Relaxed structures: Ge

One point defect at a time was put into pure Ge: Ge vacancy; Ge interstitial; O interstitial. The perfect cell has 32 atoms. Its lattice was held, and the atoms relaxed.

A neutral Ge vacancy in Ge (Fd-3m), 32-atom cell, relaxed in PBEsol (GPAW):
{"group": "I-43m", "cell": {"a": 11.374}, "sites": [["Ge", "6b", 0, 0, 0.5], ["Ge", "8c", 0.1047, 0.1047, 0.1047], ["Ge", "24g", 0.0024, 0.2445, 0.2445], ["Ge", "24g", 0.1266, 0.3732, 0.3732]]}

A neutral Ge interstitial in Ge (Fd-3m), 32-atom cell, relaxed in PBEsol (GPAW):
{"group": "I-43m", "cell": {"a": 11.374}, "sites": [["Ge", "2a", 0, 0, 0], ["Ge", "8c", 0.1326, 0.1326, 0.8674], ["Ge", "8c", 0.2431, 0.2431, 0.2431], ["Ge", "12d", 0, 0.25, 0.5], ["Ge", "12e", 0, 0, 0.2538], ["Ge", "24g", 0.1228, 0.3752, 0.6248]]}

A neutral O interstitial in Ge (Fd-3m), 32-atom cell, relaxed in PBEsol (GPAW):
33
Lattice="-5.6869 5.6869 5.6869 -5.6869 5.6869 -5.6869 -5.6869 -5.6869 5.6869" pbc="T T T"
Ge -7.189 1.44 -1.396
Ge -4.359 4.287 -1.43
Ge -7.17 7.132 -1.403
Ge -8.608 3.028 -0.15
Ge -5.758 0.019 0.034
Ge -2.897 2.894 -0.029
Ge -11.374 5.703 0.05
Ge -5.753 5.7 0.019
Ge -8.582 8.565 0.016
Ge -10.188 1.695 1.129
Ge -1.475 -1.413 1.43
Ge -4.312 1.481 1.381
Ge -7.176 4.265 1.426
Ge -9.976 7.131 1.44
O -8.706 0.795 1.617
Ge -2.874 0.094 2.773
Ge -8.581 5.704 2.835
Ge -11.438 8.518 2.849
Ge -5.739 2.845 2.85
Ge -11.421 2.866 2.886
Ge -8.278 -0.224 3.042
Ge -4.325 -1.284 4.147
Ge -7.187 7.128 4.238
Ge -10.005 4.314 4.281
Ge -4.32 4.294 4.262
Ge -7.091 1.443 4.364
Ge -5.81 5.694 5.64
Ge -8.586 2.869 5.691
Ge -7.133 -1.428 7.116
Ge -9.934 1.372 7.095
Ge -12.705 4.125 7.137
Ge -8.541 -0.016 8.531
Ge -11.311 2.751 8.543
